Cubic Mn3Co from first principles

Mn3Co was derived from Fe (Fm-3m) by replacing Fe by Mn, then relaxing it anew from a structure of space group Fmmm, then replacing 25% of the Mn by Co in an ordered pattern.

Method
The geometry is from PBEsol (our DFT code, 420 eV cutoff) under symmetry constraints. Values from the machine-learned potential PET-OMat-S and PBE (Quantum ESPRESSO) follow a separate relaxation.

Computing times, on virtual CPUs of a shared Intel Xeon (Granite Rapids) server
Method | k-points | One run
PBEsol (our DFT code) | 11×11×11 | 12 s on 1 CPU
PBE (Quantum ESPRESSO) | 11×11×11 | not given
SCAN (VASP) | 11×11×11 | not given
PET-OMat-S | n/a | under 1 s on 1 CPU
One run is the wall time to compute the 4-atom cell from scratch, at fixed geometry with those k-points, plus any analysis of its bands, orbitals and charges, which differs between methods.

The density of states is a broadened average over interpolated bands, and can be 20% or more from the value at the Fermi level itself. The properties listed below are for a state without spin. A further run found that under PBEsol a magnetic state lies lower, so the missing moment comes from the set-up and isn't that functional's prediction. The formation energy's elemental references include antiferromagnetic fcc Mn.

Structure
{"space_group": "Pm-3m (No. 221)", "abc_angstrom": [3.44, 3.44, 3.44], "angles": [90, 90, 90], "sites": [["Co", "1a", 0, 0, 0], ["Mn", "3c", 0, 0.5, 0.5]]}

Stability
At 0 K, PBEsol finds no imaginary vibration at the zone centre. Its PBEsol energy of mixing from Mn and Co in the Fm-3m structure is −38 meV/atom, with no moment.

Properties
Property | Method and value
Formation energy (eV/atom) | PBEsol gives −0.029, PET-OMat-S gives −0.080, PBE gives 0.038
Volume per atom (Å³) | PBEsol gives 10.18, PET-OMat-S gives 11.15, PBE gives 10.55
Bulk modulus (GPa) | PBEsol gives 311, PET-OMat-S gives 144
Density of states within 0.4 eV of E_F (states/eV per atom) | PBEsol gives 1.38, PBE gives 1.46
Shear modulus (GPa) | PBEsol gives 158, PET-OMat-S gives 105
Debye temperature from elasticity (K) | PBEsol gives 637, PET-OMat-S gives 522

It has no band gap in PBEsol, and the states at the Fermi level are mainly Mn d. The force field MEAM disagrees on the shear modulus, giving 47 GPa.